Relaxed structures: NaSr3TaO6

One point defect at a time was put into NaSr3TaO6: Na vacancy; Ta-on-Na antisite; Sr vacancy. The perfect cell has 44 atoms. Its lattice was held, and the atoms relaxed.

NaSr3TaO6 (R-3c), relaxed in r2SCAN:
{"group": "R-3c", "cell": {"a": 9.789, "c": 11.583}, "sites": [["Na", "6a", 0, 0, 0.25], ["O", "36f", 0.0258, 0.1789, 0.4006], ["Sr", "18e", 0, 0.3509, 0.25], ["Ta", "6b", 0, 0, 0]]}

NaSr3TaO6 (R-3c), relaxed in PBEsol:
{"group": "R-3c", "cell": {"a": 9.722, "c": 11.552}, "sites": [["Na", "6a", 0, 0, 0.25], ["O", "36f", 0.0262, 0.1804, 0.4006], ["Sr", "18e", 0, 0.3511, 0.25], ["Ta", "6b", 0, 0, 0]]}

NaSr3TaO6 (R-3c), relaxed in r2SCAN+D3(BJ)-ATM:
{"group": "R-3c", "cell": {"a": 9.76, "c": 11.547}, "sites": [["Na", "6a", 0, 0, 0.25], ["O", "36f", 0.0255, 0.1791, 0.4003], ["Sr", "18e", 0, 0.3514, 0.25], ["Ta", "6b", 0, 0, 0]]}

A neutral Na vacancy in NaSr3TaO6 (R-3c), 44-atom cell, spin-polarized, relaxed in r2SCAN:
{"group": "R32", "cell": {"a": 9.789, "c": 23.166}, "sites": [["Na", "3b", 0, 0, 0.5], ["Na", "6c", 0, 0, 0.2479], ["O", "18f", 0.0238, 0.8457, 0.4242], ["O", "18f", 0.024, 0.1771, 0.1744], ["O", "18f", 0.0255, 0.1789, 0.6751], ["O", "18f", 0.0303, 0.845, 0.9227], ["Sr", "9d", 0, 0.6566, 0], ["Sr", "9e", 0, 0.6472, 0.5], ["Sr", "18f", 0.0028, 0.3506, 0.2504], ["Ta", "6c", 0, 0, 0.1183], ["Ta", "6c", 0, 0, 0.3741]]}

A neutral Na vacancy in NaSr3TaO6 (R-3c), 44-atom cell, spin-polarized, relaxed in PBEsol:
{"group": "R32", "cell": {"a": 9.722, "c": 23.105}, "sites": [["Na", "3b", 0, 0, 0.5], ["Na", "6c", 0, 0, 0.2477], ["O", "18f", 0.0235, 0.8443, 0.4241], ["O", "18f", 0.0255, 0.1788, 0.1742], ["O", "18f", 0.0257, 0.1802, 0.6752], ["O", "18f", 0.0318, 0.8446, 0.9227], ["Sr", "9d", 0, 0.6571, 0], ["Sr", "9e", 0, 0.647, 0.5], ["Sr", "18f", 0.0031, 0.3507, 0.2502], ["Ta", "6c", 0, 0, 0.1184], ["Ta", "6c", 0, 0, 0.3739]]}

A neutral Na vacancy in NaSr3TaO6 (R-3c), 44-atom cell, spin-polarized, relaxed in r2SCAN+D3(BJ)-ATM:
{"group": "R32", "cell": {"a": 9.76, "c": 23.094}, "sites": [["Na", "3b", 0, 0, 0.5], ["Na", "6c", 0, 0, 0.2478], ["O", "18f", 0.0236, 0.1771, 0.1744], ["O", "18f", 0.0236, 0.8453, 0.4243], ["O", "18f", 0.0251, 0.179, 0.6753], ["O", "18f", 0.03, 0.8445, 0.9229], ["Sr", "9d", 0, 0.6558, 0], ["Sr", "9e", 0, 0.6468, 0.5], ["Sr", "18f", 0.0028, 0.351, 0.2504], ["Ta", "6c", 0, 0, 0.1181], ["Ta", "6c", 0, 0, 0.3741]]}

A neutral Ta-on-Na antisite in NaSr3TaO6 (R-3c), 44-atom cell, spin-polarized, relaxed in r2SCAN:
{"group": "R32", "cell": {"a": 9.789, "c": 23.166}, "sites": [["Na", "3b", 0, 0, 0.5], ["Na", "6c", 0, 0, 0.2497], ["O", "18f", 0.0206, 0.1747, 0.6752], ["O", "18f", 0.021, 0.8429, 0.4247], ["O", "18f", 0.0254, 0.852, 0.9292], ["O", "18f", 0.0257, 0.1796, 0.1735], ["Sr", "9d", 0, 0.6502, 0], ["Sr", "9e", 0, 0.6511, 0.5], ["Sr", "18f", 0, 0.3522, 0.2523], ["Ta", "3a", 0, 0, 0], ["Ta", "6c", 0, 0, 0.1255], ["Ta", "6c", 0, 0, 0.3745]]}

A neutral Ta-on-Na antisite in NaSr3TaO6 (R-3c), 44-atom cell, spin-polarized, relaxed in PBEsol:
{"group": "R32", "cell": {"a": 9.722, "c": 23.105}, "sites": [["Na", "3b", 0, 0, 0.5], ["Na", "6c", 0, 0, 0.2493], ["O", "18f", 0.0199, 0.8407, 0.4248], ["O", "18f", 0.0202, 0.1755, 0.6753], ["O", "18f", 0.0259, 0.1808, 0.1729], ["O", "18f", 0.0262, 0.8529, 0.9312], ["Sr", "9d", 0, 0.6493, 0], ["Sr", "9e", 0, 0.6508, 0.5], ["Sr", "18f", 0.0006, 0.3528, 0.2524], ["Ta", "3a", 0, 0, 0], ["Ta", "6c", 0, 0, 0.1247], ["Ta", "6c", 0, 0, 0.3745]]}

A neutral Ta-on-Na antisite in NaSr3TaO6 (R-3c), 44-atom cell, spin-polarized, relaxed in r2SCAN+D3(BJ)-ATM:
{"group": "R32", "cell": {"a": 9.76, "c": 23.094}, "sites": [["Na", "3b", 0, 0, 0.5], ["Na", "6c", 0, 0, 0.2497], ["O", "18f", 0.0205, 0.1749, 0.6753], ["O", "18f", 0.021, 0.8426, 0.4248], ["O", "18f", 0.0253, 0.8514, 0.9292], ["O", "18f", 0.0254, 0.1798, 0.1737], ["Sr", "9d", 0, 0.6497, 0], ["Sr", "9e", 0, 0.6504, 0.5], ["Sr", "18f", 0.0001, 0.3525, 0.2522], ["Ta", "3a", 0, 0, 0], ["Ta", "6c", 0, 0, 0.1255], ["Ta", "6c", 0, 0, 0.3746]]}

A neutral Sr vacancy in NaSr3TaO6 (R-3c), 44-atom cell, spin-polarized, relaxed in r2SCAN:
{"group": "C2", "cell": {"a": 16.445, "b": 9.789, "c": 9.569, "beta": 123.7}, "sites": [["Na", "2a", 0, 0.8699, 0], ["Na", "2b", 0, 0.3491, 0.5], ["Na", "4c", 0.2498, 0.8776, 0.7494], ["O", "4c", 0.01, 0.9446, 0.2383], ["O", "4c", 0.0162, 0.4331, 0.7588], ["O", "4c", 0.0916, 0.7078, 0.9534], ["O", "4c", 0.097, 0.2136, 0.4515], ["O", "4c", 0.0993, 0.2769, 0.1682], ["O", "4c", 0.1022, 0.7688, 0.6833], ["O", "4c", 0.149, 0.483, 0.5722], ["O", "4c", 0.1552, 0.9675, 0.0876], ["O", "4c", 0.1589, 0.5492, 0.2973], ["O", "4c", 0.1874, 0.0326, 0.8439], ["O", "4c", 0.231, 0.3056, 0.989], ["O", "4c", 0.233, 0.8215, 0.4974], ["Sr", "2a", 0, 0.5223, 0], ["Sr", "4c", 0.0688, 0.1951, 0.8929], ["Sr", "4c", 0.0772, 0.708, 0.4097], ["Sr", "4c", 0.1726, 0.548, 0.8431], ["Sr", "4c", 0.1753, 0.053, 0.3544], ["Sr", "4c", 0.2478, 0.7274, 0.2537], ["Ta", "4c", 0.1188, 0.8755, 0.8708], ["Ta", "4c", 0.1246, 0.3787, 0.3742]]}

A neutral Sr vacancy in NaSr3TaO6 (R-3c), 44-atom cell, spin-polarized, relaxed in PBEsol:
{"group": "C2", "cell": {"a": 16.394, "b": 9.722, "c": 9.53, "beta": 123.89}, "sites": [["Na", "2a", 0, 0.8681, 0], ["Na", "2b", 0, 0.3511, 0.5], ["Na", "4c", 0.2492, 0.378, 0.2472], ["O", "4c", 0.0101, 0.9423, 0.2373], ["O", "4c", 0.0158, 0.4364, 0.7583], ["O", "4c", 0.091, 0.7055, 0.9544], ["O", "4c", 0.0959, 0.2127, 0.4495], ["O", "4c", 0.0986, 0.2778, 0.1668], ["O", "4c", 0.1002, 0.7648, 0.6807], ["O", "4c", 0.1512, 0.4822, 0.5756], ["O", "4c", 0.1553, 0.9684, 0.0887], ["O", "4c", 0.1599, 0.5505, 0.2981], ["O", "4c", 0.1801, 0.0375, 0.8337], ["O", "4c", 0.2326, 0.8206, 0.4978], ["O", "4c", 0.2329, 0.3042, 0.9884], ["Sr", "2a", 0, 0.5231, 0], ["Sr", "4c", 0.0717, 0.1956, 0.892], ["Sr", "4c", 0.0758, 0.7075, 0.4071], ["Sr", "4c", 0.1734, 0.0518, 0.3525], ["Sr", "4c", 0.1757, 0.5482, 0.8518], ["Sr", "4c", 0.2493, 0.728, 0.2505], ["Ta", "4c", 0.1227, 0.8761, 0.8698], ["Ta", "4c", 0.1255, 0.379, 0.3747]]}

A neutral Sr vacancy in NaSr3TaO6 (R-3c), 44-atom cell, spin-polarized, relaxed in r2SCAN+D3(BJ)-ATM:
{"group": "C2", "cell": {"a": 16.395, "b": 9.76, "c": 9.54, "beta": 123.69}, "sites": [["Na", "2a", 0, 0.8701, 0], ["Na", "2b", 0, 0.3498, 0.5], ["Na", "4c", 0.2497, 0.8775, 0.7491], ["O", "4c", 0.0106, 0.9444, 0.2393], ["O", "4c", 0.0164, 0.4339, 0.7587], ["O", "4c", 0.0913, 0.7076, 0.9532], ["O", "4c", 0.0962, 0.2131, 0.451], ["O", "4c", 0.0992, 0.2769, 0.1678], ["O", "4c", 0.1021, 0.7686, 0.6825], ["O", "4c", 0.1492, 0.4825, 0.573], ["O", "4c", 0.1549, 0.9681, 0.0873], ["O", "4c", 0.1593, 0.5492, 0.2976], ["O", "4c", 0.1869, 0.0333, 0.8426], ["O", "4c", 0.2312, 0.3058, 0.9896], ["O", "4c", 0.233, 0.8206, 0.4973], ["Sr", "2a", 0, 0.5222, 0], ["Sr", "4c", 0.0689, 0.1949, 0.8924], ["Sr", "4c", 0.0769, 0.7073, 0.409], ["Sr", "4c", 0.173, 0.5484, 0.8439], ["Sr", "4c", 0.1755, 0.053, 0.3548], ["Sr", "4c", 0.2481, 0.7279, 0.2536], ["Ta", "4c", 0.1187, 0.8757, 0.8701], ["Ta", "4c", 0.1245, 0.3784, 0.3742]]}
